Orthorhombic Cu2CdSiS2Se2 from first principles

The starting structure is a calculated one from the Open Quantum Materials Database.

Our DFT code relaxed the cell in HSE06, with our DFT code's soft PAW datasets, plane waves to 420 eV, Gaussian smearing of 0.02 eV. That geometry also served for G0W0@r2SCAN (VASP). A copy was also relaxed with r2SCAN (our DFT code).

Computing times, on virtual CPUs of a shared AMD EPYC server
Method | k-points | One run
HSE06 (our DFT code) | 5×5×5 | 78 s on 4 CPUs
r2SCAN (our DFT code) | 5×5×5 | 71 s on 1 CPU
mBEEF (VASP) | 5×5×5 | not given
MS2 (GPAW) | 5×5×5 | not given
DSH (VASP) | 3×3×3 | not given
G0W0@r2SCAN (VASP) | 3×3×3 | not given
evGW0@r2SCAN (VASP) | 2×2×2 | not given
One run is the wall time to compute the 8-atom cell from scratch, at fixed geometry with those k-points, plus any analysis of its bands, orbitals and charges, which differs between methods. One run of DSH (VASP) leaves out the run for its permittivity.

The G0W0@r2SCAN gap is rough, as its basis and k-mesh aren't fully converged. The formation energy's elemental references include the S8 molecule.

Band gap (eV): HSE06 gives 1.89, G0W0@r2SCAN gives 1.41, r2SCAN gives 1.10
Formation energy (eV/atom): HSE06 gives −0.591, r2SCAN gives −0.560
Volume per atom (Å³): HSE06 gives 21.03, r2SCAN gives 20.67
Harmonic-mean electron mass (m_e): r2SCAN gives 0.171

In HSE06 the gap is direct. The self-consistent evGW0@r2SCAN in the program VASP gives a band gap of 1.40 eV. All-electron WC in the program FLEUR disagrees on the band gap, giving 0.61 eV. The hybrid DSH in the program VASP disagrees on the band gap, giving 2.37 eV.

At 0 K, HSE06 finds no imaginary vibration at the zone centre.

The crystal is orthorhombic (Fmm2). Its primitive cell in fractional coordinates:
a, b, c = 6.668, 6.647, 5.609 Å; α, β, γ = 65.28°, 64.89°, 49.83°
Si 0.269 0.269 0.731
S 0.6077 0.1744 0.3923
S 0.1744 0.6077 0.8256
Cu 0.5005 0.5005 0.9995
Cu 0.0005 0.0005 0.4995
Se 0.3581 0.9121 0.0879
Se 0.9121 0.3581 0.6419
Cd 0.7691 0.7691 0.2309